Relaxed structures: ZnTe

Hydrostatic pressure was applied to ZnTe. The atoms and the lattice relaxed at each pressure.

ZnTe (F-43m), at 4 GPa, relaxed in PBEsol (Quantum ESPRESSO):
{"group": "F-43m", "cell": {"a": 5.937}, "sites": [["Te", "4c", 0.25, 0.25, 0.25], ["Zn", "4b", 0, 0, 0.5]]}
